Relaxed structures: TiSn3S8

In TiSn3S8, every Ti atom was replaced by Zr, Nb or Mo. Each began in the structure of TiSn3S8, and the atoms and the lattice relaxed within its symmetry.

TiSn3S8 (Pm), relaxed in rev-vdW-DF2 (VASP):
{"group": "Pm", "cell": {"a": 6.34, "b": 3.614, "c": 11.623, "beta": 90.53}, "sites": [["S", "1a", 0.159, 0, 0.7521], ["S", "1a", 0.5006, 0, 0.5049], ["S", "1a", 0.5196, 0, 0.9979], ["S", "1a", 0.8308, 0, 0.2472], ["S", "1b", 0.0011, 0.5, 0.5049], ["S", "1b", 0.3304, 0.5, 0.2464], ["S", "1b", 0.6808, 0.5, 0.7542], ["S", "1b", 0.9796, 0.5, 0.9931], ["Sn", "1a", 0.1659, 0, 0.3755], ["Sn", "1b", 0.3291, 0.5, 0.8819], ["Sn", "1b", 0.6655, 0.5, 0.3758], ["Ti", "1a", 0.8374, 0, 0.8661]]}

TiSn3S8 (Pm), relaxed in LDA (SIESTA):
{"group": "Pm", "cell": {"a": 6.294, "b": 3.58, "c": 10.978, "beta": 90.45}, "sites": [["S", "1a", 0.1514, 0, 0.7454], ["S", "1a", 0.5002, 0, 0.5129], ["S", "1a", 0.5262, 0, 0.0047], ["S", "1a", 0.832, 0, 0.2394], ["S", "1b", 0.3308, 0.5, 0.2383], ["S", "1b", 0.6814, 0.5, 0.7485], ["S", "1b", 0.9784, 0.5, 0.9991], ["S", "1b", 0.9998, 0.5, 0.5128], ["Sn", "1a", 0.1663, 0, 0.3754], ["Sn", "1b", 0.3311, 0.5, 0.8808], ["Sn", "1b", 0.6652, 0.5, 0.3754], ["Ti", "1a", 0.8372, 0, 0.8672]]}

ZrSn3S8 (Pm), relaxed in LDA (SIESTA):
{"group": "Pm", "cell": {"a": 6.355, "b": 3.635, "c": 11.141, "beta": 90.78}, "sites": [["S", "1a", 0.1642, 0, 0.7426], ["S", "1a", 0.5025, 0, 0.5086], ["S", "1a", 0.5041, 0, 0.0072], ["S", "1a", 0.8306, 0, 0.2425], ["S", "1b", 0.0036, 0.5, 0.509], ["S", "1b", 0.3306, 0.5, 0.2411], ["S", "1b", 0.6724, 0.5, 0.7435], ["S", "1b", 0.9921, 0.5, 0.0064], ["Sn", "1a", 0.1674, 0, 0.3745], ["Sn", "1b", 0.3318, 0.5, 0.8764], ["Sn", "1b", 0.6661, 0.5, 0.3753], ["Zr", "1a", 0.8346, 0, 0.8729]]}

NbSn3S8 (Pm), relaxed in LDA (SIESTA):
{"group": "Pm", "cell": {"a": 6.382, "b": 3.58, "c": 11.084, "beta": 90.1}, "sites": [["Nb", "1a", 0.8399, 0, 0.1432], ["S", "1a", 0.1545, 0, 0.2523], ["S", "1a", 0.4962, 0, 0.4893], ["S", "1a", 0.5402, 0, 0.9932], ["S", "1a", 0.8337, 0, 0.7585], ["S", "1b", 0.3317, 0.5, 0.7589], ["S", "1b", 0.6707, 0.5, 0.2565], ["S", "1b", 0.9749, 0.5, 0.0023], ["S", "1b", 0.9958, 0.5, 0.4886], ["Sn", "1a", 0.1642, 0, 0.6241], ["Sn", "1b", 0.3336, 0.5, 0.1082], ["Sn", "1b", 0.6646, 0.5, 0.6248]]}

MoSn3S8 (Pm), unstable to distortion according to a learned potential, relaxed in LDA (SIESTA):
{"group": "Pm", "cell": {"a": 6.405, "b": 3.537, "c": 10.953, "beta": 90.68}, "sites": [["Mo", "1a", 0.8415, 0, 0.1443], ["S", "1a", 0.1415, 0, 0.2538], ["S", "1a", 0.4927, 0, 0.4855], ["S", "1a", 0.546, 0, 0.9952], ["S", "1a", 0.8368, 0, 0.7594], ["S", "1b", 0.334, 0.5, 0.7594], ["S", "1b", 0.676, 0.5, 0.2561], ["S", "1b", 0.9746, 0.5, 0.0061], ["S", "1b", 0.991, 0.5, 0.4848], ["Sn", "1a", 0.1634, 0, 0.6225], ["Sn", "1b", 0.3384, 0.5, 0.1091], ["Sn", "1b", 0.6642, 0.5, 0.6237]]}

ZrSn3S8 (Pm), held on the lattice of TiSn3S8, relaxed in rev-vdW-DF2 (VASP):
{"group": "Pm", "cell": {"a": 6.34, "b": 3.614, "c": 11.626, "beta": 90.54}, "sites": [["S", "1a", 0.17, 0, 0.7469], ["S", "1a", 0.4992, 0, 0.0033], ["S", "1a", 0.5016, 0, 0.5038], ["S", "1a", 0.8315, 0, 0.2471], ["S", "1b", 0.0026, 0.5, 0.5042], ["S", "1b", 0.3316, 0.5, 0.2462], ["S", "1b", 0.6714, 0.5, 0.746], ["S", "1b", 0.9928, 0.5, 0.003], ["Sn", "1a", 0.1672, 0, 0.3749], ["Sn", "1b", 0.3319, 0.5, 0.8766], ["Sn", "1b", 0.6663, 0.5, 0.3755], ["Zr", "1a", 0.8339, 0, 0.8726]]}

ZrSn3S8 (Pm), held on the lattice of TiSn3S8, relaxed in LDA (SIESTA):
{"group": "Pm", "cell": {"a": 6.294, "b": 3.58, "c": 10.979, "beta": 90.45}, "sites": [["S", "1a", 0.164, 0, 0.7393], ["S", "1a", 0.5003, 0, 0.5115], ["S", "1a", 0.5021, 0, 0.01], ["S", "1a", 0.8314, 0, 0.2397], ["S", "1b", 0.0015, 0.5, 0.5118], ["S", "1b", 0.3317, 0.5, 0.238], ["S", "1b", 0.6753, 0.5, 0.7405], ["S", "1b", 0.9936, 0.5, 0.0101], ["Sn", "1a", 0.1669, 0, 0.3743], ["Sn", "1b", 0.3329, 0.5, 0.8748], ["Sn", "1b", 0.6655, 0.5, 0.3752], ["Zr", "1a", 0.8349, 0, 0.8746]]}
